Monoclinic Cs2Cu6S2TeSe from first principles

This crystal was built from CsCu3SSe (P3m1) by replacing 50% of the Se by Te in an ordered pattern.

Structure relaxed by r2SCAN in the program VASP. Relaxed separately: the hybrid HSE06 (VASP), PBEsol (GPAW) and the machine-learned potential PET-OMAD-S.

Computing times, on virtual CPUs of a shared Intel Xeon server
Method | k-points | One run
r2SCAN (VASP) | 5×5×5 | not given
r2SCAN (GPAW) | 5×5×5 | 13 min on 8 CPUs
PBEsol (GPAW) | 5×5×5 | 3.4 min on 8 CPUs
TASK (GPAW) | 5×5×5 | 8.6 min on 8 CPUs
HSE06 (VASP) | 3×3×3 | not given
PET-OMAD-S | n/a | under 1 s on 1 CPU
One run is the wall time to compute the 12-atom cell from scratch, at fixed geometry with those k-points, plus any analysis of its bands, orbitals and charges, which differs between methods. Semilocal runs correct the energies, forces and stresses of HSE06 (VASP) for a coarse k-mesh, and a single run's time leaves them out.

Spin-orbit coupling is left out of the properties listed below, though the crystal holds Te. The formation energy's elemental references include the S8 molecule. The HSE06 k-mesh is coarse, which can put its gap about 0.1 eV off.

Monoclinic, Cm (No. 8), with a = 17.166 Å, b = 5.322 Å, c = 9.204 Å, β = 122.4°
S 2a (0.6377, 0, 0.304), 2a (0.1336, 0, 0.801)
Cu 4b (0.2421, 0.250, 0.494), 4b (0.2404, 0.250, 0.989), 2a (0.7437, 0, 0.244), 2a (0.2389, 0, 0.739)
Te 2a (0.3739, 0, 0.711)
Se 2a (0.8583, 0, 0.188)
Cs 2a (0.0199, 0, 0.032), 2a (0.5091, 0, 0.496)

Property | Method and value
Band gap (eV) | r2SCAN gives 1.56, HSE06 gives 2.78, PBEsol gives 1.28
Formation energy (eV/atom) | r2SCAN gives −0.529, HSE06 gives −0.607, PBEsol gives −0.395, PET-OMAD-S gives −0.389
Volume per atom (Å³) | r2SCAN gives 29.59, HSE06 gives 31.31, PBEsol gives 28.56, PET-OMAD-S gives 28.44
Bulk modulus (GPa) | PET-OMAD-S gives 18
Harmonic-mean electron mass (m_e) | r2SCAN gives 0.513, PBEsol gives 0.498
Harmonic-mean hole mass (m_e) | r2SCAN gives 0.63, PBEsol gives 0.55

In r2SCAN the gap is indirect; the valence edge is mainly Cu d.

At 0 K, PET-OMAD-S finds no imaginary vibration in a supercell of 24 atoms.